Relaxed structures: Ca4Bi2O

In Ca4Bi2O, every Ca atom was replaced by Mg, Sr or Cd. Each began in the structure of Ca4Bi2O, and the atoms and the lattice relaxed within its symmetry.

Ca4Bi2O (I4/mmm), relaxed in mBEEF (VASP):
{"group": "I4/mmm", "cell": {"a": 4.777, "c": 16.625}, "sites": [["Bi", "4e", 0, 0, 0.1405], ["Ca", "4c", 0, 0.5, 0], ["Ca", "4e", 0, 0, 0.3366], ["O", "2b", 0, 0, 0.5]]}

Mg4Bi2O (I4/mmm), relaxed in mBEEF (VASP):
{"group": "I4/mmm", "cell": {"a": 4.394, "c": 14.552}, "sites": [["Bi", "4e", 0, 0, 0.1477], ["Mg", "4c", 0, 0.5, 0], ["Mg", "4e", 0, 0, 0.3512], ["O", "2b", 0, 0, 0.5]]}

Mg4Bi2O (I4/mmm), relaxed in vdW-DF-C09 (SIESTA):
{"group": "I4/mmm", "cell": {"a": 4.419, "c": 14.706}, "sites": [["Bi", "4e", 0, 0, 0.1472], ["Mg", "4c", 0, 0.5, 0], ["Mg", "4e", 0, 0, 0.3493], ["O", "2b", 0, 0, 0.5]]}

Sr4Bi2O (I4/mmm), relaxed in r2SCAN (VASP):
{"group": "I4/mmm", "cell": {"a": 5.03, "c": 17.553}, "sites": [["Bi", "4e", 0, 0, 0.1389], ["O", "2b", 0, 0, 0.5], ["Sr", "4c", 0, 0.5, 0], ["Sr", "4e", 0, 0, 0.333]]}

Sr4Bi2O (I4/mmm), relaxed in PBEsol (GPAW):
{"group": "I4/mmm", "cell": {"a": 4.982, "c": 17.385}, "sites": [["Bi", "4e", 0, 0, 0.1391], ["O", "2b", 0, 0, 0.5], ["Sr", "4c", 0, 0.5, 0], ["Sr", "4e", 0, 0, 0.3334]]}

Sr4Bi2O (I4/mmm), relaxed in mBEEF (VASP):
{"group": "I4/mmm", "cell": {"a": 5.048, "c": 17.646}, "sites": [["Bi", "4e", 0, 0, 0.1388], ["O", "2b", 0, 0, 0.5], ["Sr", "4c", 0, 0.5, 0], ["Sr", "4e", 0, 0, 0.3325]]}

Sr4Bi2O (I4/mmm), relaxed in vdW-DF-C09 (SIESTA):
{"group": "I4/mmm", "cell": {"a": 4.964, "c": 17.239}, "sites": [["Bi", "4e", 0, 0, 0.1395], ["O", "2b", 0, 0, 0.5], ["Sr", "4c", 0, 0.5, 0], ["Sr", "4e", 0, 0, 0.3343]]}

Cd4Bi2O (I4/mmm), unstable to distortion according to a learned potential, relaxed in PBEsol (GPAW):
{"group": "I4/mmm", "cell": {"a": 4.676, "c": 14.75}, "sites": [["Bi", "4e", 0, 0, 0.1451], ["Cd", "4c", 0, 0.5, 0], ["Cd", "4e", 0, 0, 0.3418], ["O", "2b", 0, 0, 0.5]]}

Cd4Bi2O (I4/mmm), unstable to distortion according to a learned potential, relaxed in mBEEF (VASP):
{"group": "I4/mmm", "cell": {"a": 4.816, "c": 14.537}, "sites": [["Bi", "4e", 0, 0, 0.1412], ["Cd", "4c", 0, 0.5, 0], ["Cd", "4e", 0, 0, 0.3401], ["O", "2b", 0, 0, 0.5]]}

Cd4Bi2O (I4/mmm), unstable to distortion according to a learned potential, relaxed in vdW-DF-C09 (SIESTA):
{"group": "I4/mmm", "cell": {"a": 4.622, "c": 14.932}, "sites": [["Bi", "4e", 0, 0, 0.1467], ["Cd", "4c", 0, 0.5, 0], ["Cd", "4e", 0, 0, 0.3429], ["O", "2b", 0, 0, 0.5]]}

Cd4Bi2O (I4/mmm), held on the lattice of Ca4Bi2O, relaxed in mBEEF (VASP):
{"group": "I4/mmm", "cell": {"a": 4.78, "c": 16.613}, "sites": [["Bi", "4e", 0, 0, 0.1448], ["Cd", "4c", 0, 0.5, 0], ["Cd", "4e", 0, 0, 0.3418], ["O", "2b", 0, 0, 0.5]]}

Cd4Bi2O (I4/mmm), held on the lattice of Ca4Bi2O, relaxed in vdW-DF-C09 (SIESTA):
{"group": "I4/mmm", "cell": {"a": 4.694, "c": 16.277}, "sites": [["Bi", "4e", 0, 0, 0.1499], ["Cd", "4c", 0, 0.5, 0], ["Cd", "4e", 0, 0, 0.3476], ["O", "2b", 0, 0, 0.5]]}
